Computed properties of LiY2ZnIn2 (P-6m2)

This crystal was built from LiGd2ZnIn2 (P-6m2; itself made from GdZnIn by substitution) by replacing Gd by Y.

Structure relaxed by PBE in the program VASP. Relaxed separately: the machine-learned potential PET-OMat-S.

Computing times, on virtual CPUs of a shared server
Method | k-points | One run
PBE (VASP) | 9×9×5 | 70 s on 2 CPUs
PET-OMat-S | n/a | under 1 s on 1 CPU
One run is the wall time to compute the 6-atom cell from scratch, at fixed geometry with those k-points, plus any analysis of its bands, orbitals and charges, which differs between methods.

A machine-learned potential finds that this structure, once disturbed, distorts and gains at least 10 meV per atom. The density of states is a broadened average over interpolated bands, and can be 20% or more from the value at the Fermi level itself.

Property | PBE | PET-OMat-S
Formation energy (eV/atom) | −0.399 | −0.408
Volume per atom (Å³) | 23.42 | 23.33
Bulk modulus (GPa) | n/a | 52
Density of states at E_F (states/eV per atom) | 0.89 | n/a

It has no band gap in PBE, and the states at the Fermi level are mainly Y d and In p.

At 0 K, PET-OMat-S finds it unstable, with imaginary vibration at the zone centre (down to 53i cm⁻¹).

data_LiY2ZnIn2
_symmetry_space_group_name_H-M 'P-6m2'
_symmetry_Int_Tables_number 187
_cell_length_a 4.737
_cell_length_b 4.737
_cell_length_c 7.231
_cell_angle_alpha 90
_cell_angle_beta 90
_cell_angle_gamma 120
loop_
_atom_site_label
_atom_site_fract_x
_atom_site_fract_y
_atom_site_fract_z
Li1 0.3333 0.6667 0
Zn1 0 0 0.5
In1 0 0 0
In2 0.3333 0.6667 0.5
Y1 0.6667 0.3333 0.2478